Relaxed structures: Cd6S2Se3Te

In Cd6S2Se3Te, every Cd atom was replaced by Mg, Zn or Hg. Each began in the structure of Cd6S2Se3Te, and the atoms and the lattice relaxed within its symmetry.

Mg6S2Se3Te (Pm), relaxed in r2SCAN (VASP):
{"group": "Pm", "cell": {"a": 7.251, "b": 4.197, "c": 10.259, "beta": 90.36}, "sites": [["Mg", "1a", 0.0244, 0, 0.0072], ["Mg", "1a", 0.3458, 0, 0.6736], ["Mg", "1a", 0.6622, 0, 0.3352], ["Mg", "1b", 0.1699, 0.5, 0.341], ["Mg", "1b", 0.4748, 0.5, 0.9999], ["Mg", "1b", 0.8245, 0.5, 0.6427], ["S", "1a", 0.3358, 0, 0.9169], ["S", "1a", 0.6623, 0, 0.5756], ["Se", "1a", 0.0015, 0, 0.258], ["Se", "1b", 0.1737, 0.5, 0.5897], ["Se", "1b", 0.4965, 0.5, 0.2499], ["Te", "1b", 0.8287, 0.5, 0.9102]]}

Mg6S2Se3Te (Pm), relaxed in PBEsol (VASP):
{"group": "Pm", "cell": {"a": 7.24, "b": 4.194, "c": 10.246, "beta": 90.41}, "sites": [["Mg", "1a", 0.0243, 0, 0.0071], ["Mg", "1a", 0.3466, 0, 0.6741], ["Mg", "1a", 0.6619, 0, 0.3354], ["Mg", "1b", 0.17, 0.5, 0.3415], ["Mg", "1b", 0.4742, 0.5, 0.9996], ["Mg", "1b", 0.8244, 0.5, 0.6419], ["S", "1a", 0.3361, 0, 0.9168], ["S", "1a", 0.6623, 0, 0.5757], ["Se", "1a", 0.0012, 0, 0.2582], ["Se", "1b", 0.1741, 0.5, 0.5905], ["Se", "1b", 0.4966, 0.5, 0.2496], ["Te", "1b", 0.8282, 0.5, 0.9096]]}

Zn6S2Se3Te (Pm), relaxed in r2SCAN (VASP):
{"group": "Pm", "cell": {"a": 6.911, "b": 4.004, "c": 9.774, "beta": 90.2}, "sites": [["S", "1a", 0.3365, 0, 0.9167], ["S", "1a", 0.6627, 0, 0.5768], ["Se", "1a", 0.0011, 0, 0.2563], ["Se", "1b", 0.1725, 0.5, 0.5888], ["Se", "1b", 0.4962, 0.5, 0.2498], ["Te", "1b", 0.8308, 0.5, 0.9119], ["Zn", "1a", 0.0237, 0, 0.0051], ["Zn", "1a", 0.3443, 0, 0.6732], ["Zn", "1a", 0.6615, 0, 0.3359], ["Zn", "1b", 0.1685, 0.5, 0.34], ["Zn", "1b", 0.478, 0.5, 0.9993], ["Zn", "1b", 0.8242, 0.5, 0.6464]]}

Zn6S2Se3Te (Pm), relaxed in PBEsol (VASP):
{"group": "Pm", "cell": {"a": 6.878, "b": 3.979, "c": 9.724, "beta": 90.16}, "sites": [["S", "1a", 0.3372, 0, 0.9167], ["S", "1a", 0.6615, 0, 0.5768], ["Se", "1a", 0.0016, 0, 0.2561], ["Se", "1b", 0.1712, 0.5, 0.5891], ["Se", "1b", 0.4969, 0.5, 0.2498], ["Te", "1b", 0.831, 0.5, 0.9116], ["Zn", "1a", 0.0246, 0, 0.005], ["Zn", "1a", 0.3435, 0, 0.6734], ["Zn", "1a", 0.6626, 0, 0.336], ["Zn", "1b", 0.1692, 0.5, 0.34], ["Zn", "1b", 0.4784, 0.5, 0.9995], ["Zn", "1b", 0.8223, 0.5, 0.6459]]}

Hg6S2Se3Te (Pm), relaxed in PBEsol (VASP):
{"group": "Pm", "cell": {"a": 7.5, "b": 4.329, "c": 10.599, "beta": 90.07}, "sites": [["Hg", "1a", 0.0231, 0, 0.0046], ["Hg", "1a", 0.3429, 0, 0.6725], ["Hg", "1a", 0.6646, 0, 0.3332], ["Hg", "1b", 0.1686, 0.5, 0.3422], ["Hg", "1b", 0.4838, 0.5, 0.9994], ["Hg", "1b", 0.8189, 0.5, 0.6485], ["S", "1a", 0.3382, 0, 0.9164], ["S", "1a", 0.6606, 0, 0.5763], ["Se", "1a", 0.0024, 0, 0.2549], ["Se", "1b", 0.1682, 0.5, 0.5908], ["Se", "1b", 0.4964, 0.5, 0.2497], ["Te", "1b", 0.8323, 0.5, 0.9114]]}

Hg6S2Se3Te (Pm), held on the lattice of Cd6S2Se3Te, relaxed in r2SCAN (VASP):
{"group": "Pm", "cell": {"a": 7.489, "b": 4.335, "c": 10.596, "beta": 90.21}, "sites": [["Hg", "1a", 0.0248, 0, 0.0026], ["Hg", "1a", 0.3462, 0, 0.6715], ["Hg", "1a", 0.6671, 0, 0.328], ["Hg", "1b", 0.1654, 0.5, 0.3469], ["Hg", "1b", 0.4828, 0.5, 0.0017], ["Hg", "1b", 0.8151, 0.5, 0.6488], ["S", "1a", 0.3403, 0, 0.9158], ["S", "1a", 0.6612, 0, 0.5735], ["Se", "1a", 0.0048, 0, 0.2539], ["Se", "1b", 0.1674, 0.5, 0.5941], ["Se", "1b", 0.4936, 0.5, 0.2513], ["Te", "1b", 0.8313, 0.5, 0.9119]]}

Hg6S2Se3Te (Pm), held on the lattice of Cd6S2Se3Te, relaxed in PBEsol (VASP):
{"group": "Pm", "cell": {"a": 7.429, "b": 4.297, "c": 10.507, "beta": 90.15}, "sites": [["Hg", "1a", 0.0245, 0, 0.0038], ["Hg", "1a", 0.3446, 0, 0.672], ["Hg", "1a", 0.6655, 0, 0.3308], ["Hg", "1b", 0.167, 0.5, 0.3448], ["Hg", "1b", 0.4835, 0.5, 0.0003], ["Hg", "1b", 0.8163, 0.5, 0.6481], ["S", "1a", 0.34, 0, 0.9161], ["S", "1a", 0.6606, 0, 0.5748], ["Se", "1a", 0.0035, 0, 0.2545], ["Se", "1b", 0.1675, 0.5, 0.593], ["Se", "1b", 0.4949, 0.5, 0.2504], ["Te", "1b", 0.8323, 0.5, 0.9113]]}
